Relaxed structures: AuCuIn2

Films of AuCuIn2 with (10-10) faces were cut to different thicknesses. Each has the bulk's composition, and bare surfaces. The in-plane lattice was held at the bulk's, and all atoms relaxed.

The (10-10) surface of AuCuIn2 (P-3m1), 3.6 Å film, relaxed in PBEsol (Quantum ESPRESSO):
4
Lattice="4.2011 0 0 0 5.2134 0 0 0 15.4318" pbc="T T F"
In 0 1.205 6.757
Cu 2.101 0 7.716
Au 2.101 2.607 7.716
In 0 4.008 8.674

The (10-10) surface of AuCuIn2 (P-3m1), 7.3 Å film, relaxed in PBEsol (Quantum ESPRESSO):
8
Lattice="4.2011 0 0 0 5.2134 0 0 0 19.0796" pbc="T T F"
In 0 1.21 6.744
Au 2.101 2.639 7.742
Cu 2.101 5.21 7.74
In 0 4.028 8.916
In 2.101 1.185 10.163
Cu 0 0.004 11.339
Au 0 2.574 11.338
In 2.101 4.003 12.335

The (10-10) surface of AuCuIn2 (P-3m1), 10.9 Å film, relaxed in PBEsol (Quantum ESPRESSO):
12
Lattice="4.2011 0 0 0 5.2134 0 0 0 22.7273" pbc="T T F"
In 0 1.214 6.711
Au 2.101 2.651 7.713
Cu 2.101 5.212 7.714
In 0 4.031 8.932
In 2.101 1.192 10.144
Cu 0 0 11.364
Au 0 2.607 11.364
In 2.101 4.021 12.583
In 0 1.182 13.795
Cu 2.101 0.001 15.014
Au 2.101 2.562 15.014
In 0 3.999 16.016

The (10-10) surface of AuCuIn2 (P-3m1), 14.6 Å film, relaxed in PBEsol (Quantum ESPRESSO):
16
Lattice="4.2011 0 0 0 5.2134 0 0 0 26.375" pbc="T T F"
In 0 1.198 6.804
Au 2.101 2.644 7.738
Cu 2.101 5.201 7.747
In 0 4.021 8.932
In 2.101 1.187 10.178
Au 0 2.619 11.361
Cu 0 5.209 11.357
In 2.101 4.033 12.6
In 0 1.181 13.775
Cu 2.101 0.005 15.018
Au 2.101 2.594 15.014
In 0 4.026 16.197
In 2.101 1.193 17.443
Cu 0 0.013 18.628
Au 0 2.57 18.637
In 2.101 4.016 19.571
